Relaxed structures from a DFT study of W on Dy's site in Dy2O3 (Ia-3)

They can include metastable forms and reference structures, such as a clean host or a free molecule. Learned potentials proposed many of the starting structures, and made any amorphous part.

A periodic cell (Dy31O48W, charge +3), relaxed in r2SCAN:
80
Lattice="0 0 -10.5989 0 10.5989 0 10.5989 0 0" pbc="T T T"
Dy 7.923 2.298 -10.581
Dy 2.671 3.008 -10.541
O 9.296 9.363 -9.841
O 3.831 1.38 -9.564
O 6.821 3.913 -9.568
O 1.487 6.739 -9.56
O 9.839 1.304 -9.367
O 1.233 9.838 -9.299
O 1.037 3.833 -9.221
O 6.348 6.812 -9.247
O 4.168 9.104 -9.236
O 6.739 1.041 -9.113
O 3.919 4.248 -9.104
O 9.232 6.431 -9.106
Dy 5.323 2.663 -8.284
Dy 0.019 7.925 -8.302
Dy 3.008 0.06 -7.927
Dy 2.316 5.325 -7.938
Dy 7.614 5.321 -7.945
Dy 8.299 10.578 -7.928
Dy 0.061 2.673 -7.593
Dy 5.276 7.941 -7.617
O 1.38 1.037 -6.768
O 9.243 4.249 -6.816
O 3.914 6.358 -6.782
O 6.683 9.565 -6.826
O 4.247 1.498 -6.68
O 6.356 3.817 -6.686
O 1.033 6.823 -6.686
O 9.556 9.11 -6.741
O 9.103 1.366 -6.435
O 1.496 3.921 -6.353
O 6.78 6.683 -6.361
O 3.785 9.243 -6.351
Dy 5.298 -0.001 -5.303
Dy 10.597 0 -5.302
Dy 2.662 2.318 -5.277
Dy 7.941 2.984 -5.325
Dy 5.298 5.299 -5.302
Dy 10.597 5.299 -5.303
Dy 2.655 7.615 -5.278
Dy 7.934 8.28 -5.327
O 6.81 1.354 -4.253
O 9.1 6.678 -4.251
O 3.817 3.916 -4.243
O 1.493 9.233 -4.169
O 1.041 1.488 -3.861
O 9.564 3.776 -3.917
O 4.24 6.781 -3.917
O 6.349 9.101 -3.924
O 3.914 1.034 -3.779
O 6.683 4.241 -3.821
O 1.352 6.348 -3.789
O 9.216 9.561 -3.836
Dy 5.321 2.657 -2.986
Dy 10.536 7.925 -3.011
Dy 2.299 0.02 -2.678
Dy 2.982 5.277 -2.659
Dy 8.279 5.274 -2.666
Dy 7.588 10.538 -2.675
Dy 10.576 2.674 -2.301
Dy 5.274 7.936 -2.32
O 1.364 4.167 -1.499
O 6.677 6.35 -1.5
O 3.857 9.558 -1.49
O 6.429 1.496 -1.368
O 4.248 3.786 -1.357
O 9.559 6.766 -1.383
O 9.363 0.757 -1.306
O 0.76 9.296 -1.235
O 9.109 3.859 -1.044
O 3.777 6.684 -1.035
O 6.765 9.218 -1.04
O 1.301 1.232 -0.762
Dy 7.925 7.59 -0.063
Dy 5.299 0 -0.003
W 10.596 0.001 -0.002
Dy 5.298 5.299 -0.003
Dy 10.598 5.299 -0.003
Dy 2.675 8.298 -0.023

A periodic cell (Dy31O48W, charge +1, atomic moments summing to 1.9 μB), relaxed in r2SCAN:
80
Lattice="0 0 -10.5989 0 10.5989 0 10.5989 0 0" pbc="T T T"
Dy 7.954 2.286 -10.577
Dy 2.642 2.986 -10.565
O 9.215 9.328 -9.712
O 3.821 1.377 -9.562
O 6.808 3.925 -9.554
O 1.496 6.703 -9.562
O 9.658 1.394 -9.303
O 1.3 9.702 -9.251
O 1.038 3.824 -9.224
O 6.35 6.814 -9.241
O 4.205 9.106 -9.233
O 6.696 1.041 -9.103
O 3.92 4.25 -9.105
O 9.233 6.403 -9.107
Dy 5.309 2.657 -8.288
Dy 0.022 7.974 -8.338
Dy 2.985 0.035 -7.957
Dy 7.613 5.317 -7.951
Dy 8.322 10.591 -7.964
Dy 2.307 5.311 -7.945
Dy 0.024 2.64 -7.623
Dy 5.285 7.952 -7.615
O 1.373 1.039 -6.78
O 9.235 4.249 -6.814
O 3.92 6.35 -6.793
O 6.679 9.558 -6.816
O 4.246 1.496 -6.677
O 6.351 3.81 -6.678
O 1.036 6.818 -6.69
O 9.561 9.106 -6.715
O 9.103 1.369 -6.387
O 1.491 3.92 -6.353
O 6.787 6.678 -6.352
O 3.785 9.237 -6.354
Dy 5.298 -0.001 -5.302
Dy 10.597 0 -5.301
Dy 2.65 2.309 -5.287
Dy 7.951 2.988 -5.312
Dy 5.298 5.299 -5.303
Dy 10.597 5.299 -5.302
Dy 2.646 7.61 -5.29
Dy 7.947 8.29 -5.318
O 6.811 1.361 -4.25
O 3.808 3.92 -4.251
O 9.104 6.678 -4.25
O 1.493 9.23 -4.218
O 1.037 1.493 -3.888
O 9.561 3.78 -3.914
O 4.246 6.787 -3.925
O 6.351 9.101 -3.926
O 3.917 1.041 -3.787
O 6.676 4.249 -3.812
O 1.361 6.348 -3.791
O 9.223 9.558 -3.823
Dy 5.312 2.647 -2.99
Dy 10.575 7.957 -2.98
Dy 2.983 5.283 -2.652
Dy 8.289 5.286 -2.659
Dy 2.274 0.005 -2.64
Dy 7.612 10.565 -2.647
Dy 10.573 2.624 -2.267
Dy 5.287 7.941 -2.316
O 1.364 4.194 -1.498
O 6.677 6.349 -1.499
O 3.901 9.558 -1.501
O 9.296 0.898 -1.353
O 6.39 1.492 -1.371
O 4.245 3.783 -1.363
O 9.557 6.775 -1.379
O 0.94 9.203 -1.302
O 9.1 3.896 -1.04
O 3.788 6.673 -1.049
O 6.776 9.221 -1.043
O 1.381 1.27 -0.891
W -0.001 0 -0.003
Dy 5.298 -0.001 -0.003
Dy -0.001 5.299 -0.004
Dy 5.298 5.299 -0.003
Dy 7.955 7.614 -0.037
Dy 2.642 8.312 -0.029

A periodic cell (Dy31O48W, charge -1, atomic moments summing to 2 μB), relaxed in r2SCAN:
80
Lattice="0 0 -10.5989 0 10.5989 0 10.5989 0 0" pbc="T T T"
W 0.132 0.132 -10.469
Dy 2.537 2.903 -10.505
O 3.908 1.386 -9.609
O 6.793 3.931 -9.56
O 1.491 6.685 -9.574
O 9.204 9.298 -9.603
O 9.506 1.47 -9.258
O 0.991 3.909 -9.215
O 6.341 6.821 -9.238
O 4.226 9.125 -9.243
O 6.684 1.026 -9.109
O 3.909 4.245 -9.088
O 9.21 6.376 -9.117
O 1.341 9.506 -9.131
Dy 5.31 2.647 -8.306
Dy 0 7.958 -8.313
Dy 2.902 0.095 -8.062
Dy 2.294 5.311 -7.954
Dy 7.613 5.303 -7.957
Dy 8.317 10.586 -7.979
Dy 0.095 2.538 -7.698
Dy 5.265 7.972 -7.62
O 9.241 4.246 -6.826
O 3.921 6.353 -6.793
O 6.667 9.549 -6.812
O 1.386 0.993 -6.692
O 4.244 1.512 -6.691
O 6.352 3.807 -6.679
O 1.042 6.796 -6.669
O 9.545 9.088 -6.675
O 9.124 1.357 -6.374
O 1.511 3.91 -6.356
O 6.784 6.674 -6.35
O 3.774 9.242 -6.355
Dy 5.285 0.001 -5.326
Dy 2.647 2.296 -5.291
Dy 7.971 2.981 -5.335
Dy 0.001 5.276 -5.316
Dy 5.293 5.294 -5.307
Dy 2.644 7.614 -5.297
Dy 7.939 8.287 -5.305
Dy 10.592 10.586 -5.286
O 6.82 1.363 -4.259
O 9.109 6.674 -4.254
O 3.807 3.923 -4.248
O 1.483 9.211 -4.225
O 1.027 1.493 -3.917
O 9.549 3.789 -3.933
O 4.251 6.784 -3.926
O 6.345 9.109 -3.926
O 3.932 1.043 -3.805
O 6.674 4.252 -3.817
O 1.363 6.342 -3.78
O 9.219 9.54 -3.801
Dy 5.303 2.645 -2.987
Dy 10.592 7.974 -2.953
Dy 8.286 5.296 -2.66
Dy 2.287 0.002 -2.644
Dy 2.98 5.266 -2.628
Dy 7.646 10.593 -2.627
Dy 10.585 2.621 -2.283
Dy 5.294 7.94 -2.314
O 1.356 4.226 -1.477
O 6.673 6.346 -1.492
O 3.924 9.547 -1.513
O 9.297 0.997 -1.395
O 6.375 1.484 -1.39
O 4.245 3.774 -1.359
O 9.539 6.8 -1.381
O 0.997 9.206 -1.303
O 1.469 1.343 -1.095
O 9.088 3.925 -1.054
O 3.788 6.668 -1.05
O 6.797 9.22 -1.062
Dy 7.957 2.287 -0.001
Dy 5.274 5.285 -0.001
Dy 10.585 5.314 -0.009
Dy 7.972 7.647 -0.009
Dy 2.621 8.318 -0.015
Dy 5.313 10.593 -0.015

A periodic cell (Dy31O48W, atomic moments summing to 2.8 μB), relaxed in r2SCAN:
80
Lattice="0 0 -10.5989 0 10.5989 0 10.5989 0 0" pbc="T T T"
Dy 7.974 2.272 -10.59
Dy 2.631 2.969 -10.58
O 3.821 1.375 -9.558
O 6.806 3.922 -9.558
O 1.496 6.689 -9.563
O 9.17 9.272 -9.625
O 9.621 1.427 -9.274
O 1.042 3.821 -9.226
O 6.351 6.809 -9.238
O 4.226 9.109 -9.23
O 1.324 9.622 -9.175
O 6.689 1.038 -9.104
O 3.924 4.251 -9.103
O 9.226 6.371 -9.112
Dy 5.308 2.65 -8.294
Dy 0.011 7.975 -8.329
Dy 2.968 0.021 -7.971
Dy 2.305 5.31 -7.951
Dy 7.613 5.307 -7.957
Dy 8.324 10.586 -7.977
Dy 0.021 2.631 -7.631
Dy 5.292 7.955 -7.616
O 1.374 1.042 -6.78
O 9.235 4.245 -6.813
O 3.924 6.35 -6.795
O 6.675 9.556 -6.81
O 4.25 1.498 -6.675
O 6.349 3.806 -6.676
O 1.042 6.808 -6.678
O 9.56 9.102 -6.692
O 9.107 1.37 -6.375
O 1.497 3.925 -6.35
O 6.791 6.673 -6.352
O 3.787 9.236 -6.356
Dy 5.298 0 -5.302
Dy 10.597 0 -5.302
Dy 2.65 2.306 -5.292
Dy 7.953 2.985 -5.309
Dy 5.298 5.299 -5.302
Dy 10.598 5.299 -5.302
Dy 2.643 7.613 -5.295
Dy 7.947 8.292 -5.313
O 3.805 3.925 -4.252
O 9.099 6.673 -4.253
O 6.809 1.362 -4.248
O 1.489 9.228 -4.23
O 1.037 1.497 -3.911
O 9.555 3.791 -3.926
O 4.248 6.792 -3.928
O 6.347 9.1 -3.929
O 3.921 1.043 -3.794
O 6.672 4.249 -3.81
O 1.361 6.353 -3.791
O 9.222 9.556 -3.824
Dy 5.305 2.644 -2.988
Dy 10.576 7.967 -2.973
Dy 8.292 5.288 -2.653
Dy 2.272 0.012 -2.627
Dy 2.983 5.292 -2.647
Dy 7.628 10.578 -2.634
Dy 10.585 2.623 -2.275
Dy 5.288 7.948 -2.309
O 1.37 4.226 -1.492
O 6.673 6.348 -1.501
O 3.908 9.561 -1.5
O 9.272 0.976 -1.429
O 6.37 1.49 -1.373
O 4.245 3.789 -1.366
O 9.554 6.777 -1.378
O 0.976 9.171 -1.329
O 1.426 1.326 -0.979
O 9.101 3.909 -1.04
O 3.79 6.676 -1.046
O 6.777 9.224 -1.046
Dy 5.298 -0.001 -0.002
W 10.597 0 -0.003
Dy 5.298 5.299 -0.003
Dy 10.598 5.299 -0.003
Dy 7.966 7.629 -0.023
Dy 2.622 8.326 -0.014

A periodic cell (Dy31O48W, charge +2, atomic moments summing to 1 μB), relaxed in r2SCAN:
80
Lattice="0 0 -10.5989 0 10.5989 0 10.5989 0 0" pbc="T T T"
Dy 7.942 2.289 -10.579
Dy 2.652 2.994 -10.555
O 9.255 9.343 -9.742
O 3.824 1.38 -9.562
O 6.815 3.918 -9.562
O 1.487 6.725 -9.56
O 9.741 1.339 -9.341
O 1.246 9.76 -9.272
O 1.036 3.832 -9.226
O 6.347 6.816 -9.242
O 4.177 9.108 -9.235
O 6.712 1.043 -9.106
O 3.917 4.251 -9.105
O 9.229 6.416 -9.105
Dy 5.314 2.663 -8.286
Dy 0.011 7.948 -8.314
Dy 2.99 0.051 -7.943
Dy 2.31 5.322 -7.942
Dy 7.61 5.319 -7.948
Dy 8.308 10.582 -7.947
Dy 0.044 2.659 -7.609
Dy 5.278 7.95 -7.616
O 1.373 1.039 -6.774
O 9.238 4.251 -6.815
O 3.915 6.357 -6.788
O 6.677 9.562 -6.819
O 4.243 1.497 -6.682
O 6.35 3.816 -6.681
O 1.034 6.821 -6.685
O 9.555 9.108 -6.717
O 9.102 1.369 -6.414
O 1.494 3.925 -6.353
O 6.782 6.682 -6.356
O 3.781 9.245 -6.353
Dy 5.295 0.003 -5.301
Dy 10.595 0.002 -5.301
Dy 2.655 2.317 -5.284
Dy 7.944 2.987 -5.318
Dy 5.295 5.302 -5.301
Dy 10.595 5.302 -5.301
Dy 2.648 7.617 -5.284
Dy 7.936 8.287 -5.32
O 6.81 1.36 -4.25
O 3.809 3.922 -4.247
O 9.099 6.681 -4.248
O 1.491 9.236 -4.188
O 1.037 1.496 -3.884
O 9.557 3.784 -3.918
O 4.241 6.789 -3.921
O 6.348 9.107 -3.922
O 3.914 1.043 -3.784
O 6.676 4.248 -3.815
O 1.354 6.353 -3.788
O 9.218 9.564 -3.828
Dy 5.313 2.655 -2.987
Dy 10.55 7.946 -2.993
Dy 2.284 0.022 -2.655
Dy 2.982 5.286 -2.654
Dy 8.281 5.283 -2.661
Dy 7.601 10.554 -2.66
Dy 10.578 2.655 -2.288
Dy 5.277 7.942 -2.317
O 1.362 4.188 -1.498
O 6.674 6.354 -1.498
O 3.88 9.562 -1.496
O 6.413 1.497 -1.367
O 4.244 3.788 -1.359
O 9.556 6.774 -1.378
O 9.344 0.846 -1.332
O 0.855 9.265 -1.261
O 9.104 3.881 -1.043
O 3.777 6.686 -1.04
O 6.768 9.224 -1.041
O 1.335 1.262 -0.859
Dy 5.296 0.003 -0.002
W 10.595 0.002 -0.002
Dy 5.296 5.302 -0.002
Dy 10.595 5.303 -0.002
Dy 7.939 7.61 -0.046
Dy 2.649 8.315 -0.025

A periodic cell (Dy31O48W, charge +3), relaxed in r2SCAN:
80
Lattice="0 0 -10.5989 0 10.5989 0 10.5989 0 0" pbc="T T T"
Dy 7.963 7.626 -10.596
O 6.78 3.935 -9.541
O 1.494 6.742 -9.527
O 9.188 9.24 -9.545
O 3.568 1.214 -9.32
O 9.542 1.504 -9.234
O 1.025 3.845 -9.24
O 6.304 6.839 -9.234
O 6.641 1.06 -9.106
O 3.916 4.196 -9.107
O 9.216 6.37 -9.078
O 4.164 9.303 -9.086
O 1.587 9.746 -8.909
Dy 5.327 2.68 -8.279
Dy 10.584 7.921 -8.258
W 3.022 0.002 -7.951
Dy 8.297 0 -7.952
Dy 2.309 5.299 -7.951
Dy 7.61 5.299 -7.951
Dy 10.584 2.677 -7.645
Dy 5.325 7.919 -7.626
O 1.587 0.861 -7.001
O 4.167 1.296 -6.819
O 9.216 4.229 -6.823
O 3.916 6.403 -6.796
O 6.64 9.539 -6.797
O 6.305 3.759 -6.668
O 1.026 6.754 -6.663
O 9.541 9.094 -6.669
O 3.56 9.382 -6.59
O 9.187 1.358 -6.357
O 1.493 3.858 -6.375
O 6.779 6.664 -6.361
Dy 5.363 0 -5.269
Dy 2.674 2.296 -5.303
Dy 7.963 2.973 -5.305
Dy 5.293 5.304 -5.292
Dy 10.587 5.27 -5.295
Dy 2.587 7.574 -5.283
Dy 7.955 8.261 -5.299
Dy 10.589 10.539 -5.278
O 6.791 1.345 -4.286
O 3.79 3.904 -4.275
O 9.117 6.665 -4.251
O 1.521 9.218 -4.238
O 1.072 1.497 -3.997
O 3.946 1.032 -3.85
O 9.54 3.789 -3.935
O 4.238 6.806 -3.935
O 6.339 9.107 -3.932
O 6.665 4.242 -3.818
O 1.377 6.337 -3.821
O 9.249 9.556 -3.811
Dy 5.297 2.66 -2.993
Dy 0.004 7.934 -2.965
Dy 2.334 0.001 -2.652
Dy 7.628 -0.001 -2.651
Dy 2.993 5.3 -2.652
Dy 8.276 5.299 -2.651
Dy 0.004 2.665 -2.338
Dy 5.297 7.939 -2.311
O 9.249 1.044 -1.492
O 1.377 4.262 -1.482
O 6.665 6.357 -1.485
O 3.946 9.567 -1.455
O 6.34 1.493 -1.372
O 4.239 3.793 -1.369
O 9.54 6.81 -1.368
O 1.072 9.102 -1.307
O 1.522 1.382 -1.066
O 9.117 3.933 -1.052
O 3.791 6.695 -1.029
O 6.79 9.253 -1.017
Dy 5.361 0.002 -0.035
Dy 10.592 0.059 -0.024
Dy 7.956 2.337 -0.004
Dy 2.587 3.026 -0.021
Dy 5.293 5.295 -0.012
Dy 10.587 5.329 -0.009
Dy 2.675 8.302 -0.002

A periodic cell (Dy31O48W, charge +1, atomic moments summing to 1.9 μB), relaxed in r2SCAN:
80
Lattice="0 0 -10.5989 0 10.5989 0 10.5989 0 0" pbc="T T T"
Dy 0.017 0.04 -10.595
Dy 2.622 2.991 -10.596
Dy 7.957 7.621 -10.593
Dy 2.668 8.315 -10.584
Dy 5.306 10.596 -10.59
O 6.786 3.931 -9.55
O 9.158 9.24 -9.553
O 1.501 6.707 -9.542
O 3.632 1.27 -9.408
O 9.545 1.506 -9.228
O 1.036 3.82 -9.235
O 6.322 6.821 -9.229
O 4.218 9.196 -9.167
O 6.654 1.054 -9.103
O 3.92 4.223 -9.102
O 9.227 6.369 -9.087
O 1.505 9.672 -8.992
Dy 5.291 2.64 -8.272
Dy 0.021 7.961 -8.277
W 3.004 0 -7.953
Dy 8.297 0 -7.951
Dy 2.309 5.3 -7.951
Dy 7.608 5.299 -7.951
Dy 0.022 2.637 -7.626
Dy 5.29 7.959 -7.631
O 1.504 0.928 -6.91
O 9.228 4.23 -6.816
O 3.92 6.376 -6.801
O 6.654 9.545 -6.8
O 4.219 1.403 -6.737
O 6.321 3.779 -6.674
O 1.036 6.779 -6.668
O 9.544 9.093 -6.675
O 3.631 9.331 -6.494
O 1.501 3.892 -6.36
O 6.786 6.668 -6.353
O 9.158 1.359 -6.35
Dy 5.306 0.003 -5.314
Dy 2.668 2.283 -5.319
Dy 7.957 2.978 -5.31
Dy 5.294 5.305 -5.302
Dy 10.595 5.283 -5.302
Dy 2.622 7.609 -5.307
Dy 7.946 8.278 -5.301
Dy 0.018 10.559 -5.309
O 6.782 1.355 -4.282
O 3.797 3.915 -4.269
O 9.111 6.669 -4.254
O 1.506 9.216 -4.234
O 1.054 1.491 -3.973
O 9.546 3.796 -3.936
O 4.245 6.81 -3.938
O 6.338 9.104 -3.931
O 3.933 1.036 -3.827
O 6.671 4.248 -3.815
O 1.375 6.343 -3.817
O 9.24 9.559 -3.815
Dy 5.295 2.652 -2.998
Dy 0.001 7.945 -2.977
Dy 2.318 0.001 -2.652
Dy 7.609 0 -2.652
Dy 2.991 5.299 -2.652
Dy 8.285 5.3 -2.652
Dy 0.002 2.654 -2.327
Dy 5.296 7.947 -2.306
O 9.24 1.041 -1.489
O 1.375 4.257 -1.487
O 6.671 6.35 -1.489
O 3.933 9.563 -1.478
O 6.338 1.496 -1.373
O 4.245 3.79 -1.366
O 9.547 6.802 -1.368
O 1.054 9.109 -1.332
O 1.506 1.383 -1.07
O 9.111 3.93 -1.05
O 3.797 6.685 -1.036
O 6.783 9.244 -1.022
Dy 7.946 2.321 -0.002
Dy 5.294 5.294 -0.002
Dy 10.595 5.315 -0.002

A periodic cell (Dy31O48W, charge -1, atomic moments summing to 1.8 μB), relaxed in r2SCAN:
80
Lattice="0 0 -10.5989 0 10.5989 0 10.5989 0 0" pbc="T T T"
Dy 7.932 2.315 -10.595
Dy 10.582 5.308 -10.593
Dy 7.969 7.624 -10.589
Dy 5.256 0.019 -10.518
O 3.986 1.565 -9.807
O 6.795 3.952 -9.569
O 1.488 6.686 -9.564
O 9.135 9.24 -9.553
O 9.557 1.505 -9.239
O 1.031 3.81 -9.238
O 6.325 6.851 -9.229
O 1.386 9.671 -9.194
O 6.697 1.038 -9.077
O 3.914 4.311 -9.113
O 9.232 6.356 -9.098
O 4.037 9.136 -9.052
Dy 5.252 2.624 -8.31
Dy 0.08 8 -8.23
Dy 2.286 5.289 -7.961
Dy 7.613 5.308 -7.953
Dy 8.307 10.591 -7.948
Dy 0.027 2.624 -7.625
Dy 5.293 7.965 -7.591
W 2.564 10.038 -7.644
O 1.504 0.925 -6.88
O 9.244 4.213 -6.837
O 3.901 6.362 -6.806
O 6.683 9.557 -6.801
O 6.379 3.848 -6.691
O 0.958 6.659 -6.682
O 9.495 9.062 -6.666
O 4.402 1.664 -6.536
O 9.176 1.345 -6.353
O 1.5 3.856 -6.357
O 6.776 6.68 -6.347
O 3.872 9.285 -6.289
Dy 2.553 7.65 -5.404
Dy 5.346 0.075 -5.33
Dy 2.718 2.305 -5.304
Dy 7.946 2.975 -5.333
Dy 10.59 5.247 -5.294
Dy 5.281 5.304 -5.316
Dy 7.934 8.279 -5.286
Dy 0.082 10.483 -5.346
O 3.794 3.935 -4.25
O 9.093 6.642 -4.257
O 6.835 1.387 -4.236
O 1.515 9.198 -4.162
O 1.061 1.463 -3.974
O 4.248 6.825 -3.954
O 9.518 3.773 -3.938
O 6.354 9.126 -3.924
O 3.954 1.041 -3.768
O 6.663 4.256 -3.819
O 1.358 6.344 -3.849
O 9.247 9.53 -3.808
Dy 5.31 2.657 -2.969
Dy 10.597 7.929 -2.982
Dy 2.992 5.343 -2.681
Dy 8.273 5.29 -2.652
Dy 2.327 0.006 -2.636
Dy 7.61 10.591 -2.641
Dy 0.004 2.649 -2.346
Dy 5.297 7.969 -2.322
O 9.222 1.064 -1.512
O 1.351 4.29 -1.546
O 6.671 6.357 -1.502
O 6.349 1.478 -1.361
O 4.264 3.871 -1.408
O 9.543 6.789 -1.374
O 1.027 9.099 -1.358
O 3.932 9.548 -1.448
O 1.48 1.399 -1.083
O 9.1 3.921 -1.055
O 3.802 6.699 -1.05
O 6.804 9.224 -1.036
Dy 10.58 0.035 -0.045
Dy 2.664 3.021 -0.035
Dy 5.293 5.318 -0.003
Dy 2.639 8.298 -0.008

A periodic cell (Dy31O48W, charge -3), relaxed in r2SCAN:
80
Lattice="0 0 -10.5989 0 10.5989 0 10.5989 0 0" pbc="T T T"
Dy 5.263 5.292 -10.59
Dy 7.938 7.642 -10.567
Dy 5.318 10.533 -10.56
Dy 0.135 0.173 -10.478
Dy 2.497 2.87 -10.418
O 3.888 1.3 -9.603
O 6.76 3.93 -9.567
O 1.492 6.735 -9.558
O 9.153 9.267 -9.534
O 4.45 8.866 -9.414
O 9.405 1.588 -9.268
O 0.905 3.983 -9.22
O 6.388 6.752 -9.214
O 6.661 1.046 -9.107
O 3.897 4.279 -9.109
O 9.234 6.404 -9.078
O 1.507 9.577 -9.075
W 2.381 0.613 -8.348
Dy 5.243 2.624 -8.309
Dy 0.023 7.988 -8.29
Dy 8.3 0.034 -7.967
Dy 7.607 5.288 -7.954
Dy 2.263 5.286 -7.944
Dy 0.227 2.457 -7.761
Dy 5.248 7.973 -7.599
O 3.904 6.284 -6.793
O 6.694 9.565 -6.835
O 4.168 1.508 -6.75
O 6.324 3.77 -6.686
O 9.174 4.328 -6.745
O 1.03 6.803 -6.672
O 9.552 9.095 -6.662
O 1.498 0.826 -6.562
O 9.143 1.357 -6.362
O 1.48 3.94 -6.304
O 6.781 6.664 -6.334
O 3.987 9.032 -6.109
Dy 5.241 0.008 -5.403
Dy 2.64 2.299 -5.327
Dy 7.987 2.99 -5.346
Dy 5.286 5.277 -5.311
Dy 10.569 5.288 -5.328
Dy 2.657 7.579 -5.275
Dy 7.929 8.298 -5.31
Dy 10.584 10.586 -5.256
O 6.81 1.377 -4.279
O 3.81 3.911 -4.249
O 9.09 6.696 -4.244
O 1.475 9.189 -4.221
O 1.006 1.515 -3.941
O 9.532 3.826 -3.93
O 4.263 6.734 -3.901
O 6.352 9.111 -3.938
O 3.928 1.049 -3.839
O 6.675 4.254 -3.815
O 1.353 6.321 -3.754
O 9.215 9.534 -3.782
Dy 5.292 2.633 -2.996
Dy 0.006 7.964 -2.954
Dy 2.309 0.005 -2.678
Dy 7.608 0.017 -2.66
Dy 8.265 5.327 -2.662
Dy 2.988 5.242 -2.611
Dy 10.587 2.677 -2.325
Dy 5.301 7.952 -2.335
O 9.219 1.111 -1.523
O 1.338 4.274 -1.463
O 6.656 6.358 -1.494
O 3.942 9.56 -1.545
O 6.327 1.46 -1.396
O 4.289 3.791 -1.374
O 9.503 6.846 -1.37
O 1.068 9.139 -1.347
O 1.5 1.423 -1.213
O 9.067 3.987 -1.055
O 3.784 6.663 -1.069
O 6.829 9.219 -1.077
Dy 7.905 2.337 -0.037
Dy 10.584 5.36 -0.019
Dy 2.704 8.296 -0.003

A periodic cell (Dy31O48W, charge -3, atomic moments summing to 1.9 μB), relaxed in r2SCAN:
80
Lattice="0 0 -10.5989 0 10.5989 0 10.5989 0 0" pbc="T T T"
Dy 10.562 5.315 -10.586
Dy 7.973 7.619 -10.565
Dy 5.267 0.025 -10.509
Dy 2.638 8.355 -10.488
O 4.004 1.596 -9.827
O 6.792 3.967 -9.574
O 1.45 6.674 -9.636
O 9.131 9.242 -9.564
O 9.527 1.525 -9.269
O 1.03 3.809 -9.248
O 6.314 6.843 -9.219
O 1.355 9.857 -9.235
O 6.701 1.064 -9.078
O 3.9 4.328 -9.127
O 9.204 6.325 -9.12
O 4.163 9.234 -9.04
Dy 5.257 2.649 -8.322
Dy 0.202 8.092 -8.189
Dy 2.269 5.328 -7.974
Dy 8.305 10.586 -7.956
Dy 7.617 5.322 -7.941
Dy 0.043 2.583 -7.64
Dy 5.243 7.954 -7.556
W 2.577 9.855 -7.587
O 1.446 0.973 -6.921
O 9.236 4.204 -6.827
O 3.91 6.255 -6.767
O 6.687 9.554 -6.815
O 6.396 3.852 -6.692
O 0.89 6.619 -6.699
O 9.461 9.059 -6.675
O 4.469 1.716 -6.528
O 9.149 1.337 -6.374
O 1.507 3.861 -6.37
O 6.771 6.678 -6.326
O 3.991 9.184 -6.119
Dy 2.51 7.684 -5.481
Dy 2.7 2.253 -5.367
Dy 0.174 10.44 -5.431
Dy 5.351 0.071 -5.346
Dy 7.951 2.96 -5.345
Dy 10.592 5.222 -5.299
Dy 5.268 5.289 -5.298
Dy 7.939 8.283 -5.285
O 9.088 6.628 -4.257
O 6.842 1.389 -4.221
O 3.77 3.915 -4.242
O 1.513 9.171 -4.107
O 1.076 1.45 -3.978
O 9.507 3.762 -3.942
O 1.345 6.323 -3.852
O 4.277 6.793 -3.913
O 6.367 9.125 -3.909
O 3.954 1.029 -3.775
O 6.661 4.235 -3.805
O 9.247 9.504 -3.797
Dy 5.294 2.648 -2.978
Dy 0.006 7.926 -2.976
Dy 8.262 5.289 -2.657
Dy 2.988 5.358 -2.683
Dy 7.621 10.589 -2.655
Dy 2.328 10.592 -2.634
Dy 0.012 2.644 -2.369
Dy 5.279 7.981 -2.31
O 1.345 4.285 -1.552
O 9.208 1.099 -1.546
O 6.662 6.363 -1.503
O 6.349 1.489 -1.371
O 4.262 3.882 -1.411
O 9.522 6.788 -1.377
O 3.928 9.564 -1.424
O 1.031 9.086 -1.341
O 1.479 1.409 -1.103
O 9.089 3.925 -1.077
O 3.791 6.728 -1.017
O 6.811 9.231 -1.031
Dy 10.563 0.028 -0.064
Dy 7.925 2.331 -0.015
Dy 2.652 3.026 -0.039
Dy 5.279 5.34 0
